Relaxed structures: SrMgIn2Al

In SrMgIn2Al, one Mg atom in 5 was replaced by Cd or Sn. All runs used one cell of 25 atoms, in which the atoms and the lattice relaxed.

SrMgIn2Al (I-4m2), relaxed in r2SCAN+SOC:
{"group": "I-4m2", "cell": {"a": 4.597, "c": 12.41}, "sites": [["Al", "2c", 0, 0.5, 0.25], ["In", "4e", 0, 0, 0.3858], ["Mg", "2d", 0, 0.5, 0.75], ["Sr", "2a", 0, 0, 0]]}

SrMgIn2Al (I-4m2), relaxed in HSE06:
{"group": "I-4m2", "cell": {"a": 4.606, "c": 12.444}, "sites": [["Al", "2c", 0, 0.5, 0.25], ["In", "4e", 0, 0, 0.3861], ["Mg", "2d", 0, 0.5, 0.75], ["Sr", "2a", 0, 0, 0]]}

Cd substituting for Mg in SrMgIn2Al (I-4m2), 1 in 5, relaxed in r2SCAN:
{"group": "I-4", "cell": {"a": 10.292, "c": 12.392}, "sites": [["Al", "2d", 0, 0.5, 0.75], ["Al", "8g", 0.1014, 0.8029, 0.2493], ["Cd", "2c", 0, 0.5, 0.25], ["In", "4e", 0, 0, 0.3859], ["In", "8g", 0.0982, 0.3008, 0.8872], ["In", "8g", 0.1012, 0.2983, 0.1159], ["Mg", "8g", 0.0991, 0.7982, 0.7487], ["Sr", "2a", 0, 0, 0], ["Sr", "8g", 0.0997, 0.3001, 0.4972]]}

Cd substituting for Mg in SrMgIn2Al (I-4m2), 1 in 5, relaxed in PBEsol:
{"group": "I-4", "cell": {"a": 10.188, "c": 12.333}, "sites": [["Al", "2d", 0, 0.5, 0.75], ["Al", "8g", 0.1014, 0.8027, 0.2491], ["Cd", "2c", 0, 0.5, 0.25], ["In", "4e", 0, 0, 0.3865], ["In", "8g", 0.0982, 0.301, 0.8882], ["In", "8g", 0.1012, 0.2985, 0.1154], ["Mg", "8g", 0.0991, 0.798, 0.7487], ["Sr", "2a", 0, 0, 0], ["Sr", "8g", 0.0999, 0.3001, 0.497]]}

Cd substituting for Mg in SrMgIn2Al (I-4m2), 1 in 5, relaxed in HSE06:
{"group": "I-4", "cell": {"a": 10.309, "c": 12.423}, "sites": [["Al", "2d", 0, 0.5, 0.75], ["Al", "8g", 0.1015, 0.8029, 0.2493], ["Cd", "2c", 0, 0.5, 0.25], ["In", "4e", 0, 0, 0.3861], ["In", "8g", 0.0982, 0.3007, 0.8875], ["In", "8g", 0.1012, 0.2983, 0.1155], ["Mg", "8g", 0.0992, 0.7982, 0.7487], ["Sr", "2a", 0, 0, 0], ["Sr", "8g", 0.0998, 0.3, 0.4974]]}

Sn substituting for Mg in SrMgIn2Al (I-4m2), 1 in 5, relaxed in r2SCAN:
{"group": "I-4", "cell": {"a": 10.407, "c": 12.267}, "sites": [["Al", "2d", 0, 0.5, 0.75], ["Al", "8g", 0.1046, 0.8089, 0.2477], ["In", "4e", 0, 0, 0.3854], ["In", "8g", 0.0954, 0.3034, 0.8891], ["In", "8g", 0.1051, 0.2909, 0.1193], ["Mg", "8g", 0.0958, 0.7943, 0.7455], ["Sn", "2c", 0, 0.5, 0.25], ["Sr", "2a", 0, 0, 0], ["Sr", "8g", 0.1, 0.2991, 0.495]]}

Sn substituting for Mg in SrMgIn2Al (I-4m2), 1 in 5, relaxed in PBEsol:
{"group": "I-4", "cell": {"a": 10.303, "c": 12.223}, "sites": [["Al", "2d", 0, 0.5, 0.75], ["Al", "8g", 0.1043, 0.808, 0.2476], ["In", "4e", 0, 0, 0.3861], ["In", "8g", 0.095, 0.3032, 0.8898], ["In", "8g", 0.1056, 0.2905, 0.1183], ["Mg", "8g", 0.096, 0.7942, 0.745], ["Sn", "2c", 0, 0.5, 0.25], ["Sr", "2a", 0, 0, 0], ["Sr", "8g", 0.0999, 0.2993, 0.4951]]}

Sn substituting for Mg in SrMgIn2Al (I-4m2), 1 in 5, relaxed in r2SCAN+SOC:
{"group": "I-4", "cell": {"a": 10.402, "c": 12.261}, "sites": [["Al", "2d", 0, 0.5, 0.75], ["Al", "8g", 0.1046, 0.8089, 0.2478], ["In", "4e", 0, 0, 0.3854], ["In", "8g", 0.0953, 0.3033, 0.889], ["In", "8g", 0.105, 0.2911, 0.1192], ["Mg", "8g", 0.096, 0.7944, 0.7455], ["Sn", "2c", 0, 0.5, 0.25], ["Sr", "2a", 0, 0, 0], ["Sr", "8g", 0.1, 0.2991, 0.4952]]}

Sn substituting for Mg in SrMgIn2Al (I-4m2), 1 in 5, relaxed in HSE06:
{"group": "I-4", "cell": {"a": 10.427, "c": 12.289}, "sites": [["Al", "2d", 0, 0.5, 0.75], ["Al", "8g", 0.1046, 0.809, 0.2475], ["In", "4e", 0, 0, 0.3856], ["In", "8g", 0.0951, 0.3033, 0.8895], ["In", "8g", 0.1048, 0.2916, 0.1193], ["Mg", "8g", 0.0961, 0.7942, 0.7455], ["Sn", "2c", 0, 0.5, 0.25], ["Sr", "2a", 0, 0, 0], ["Sr", "8g", 0.1001, 0.2988, 0.4954]]}
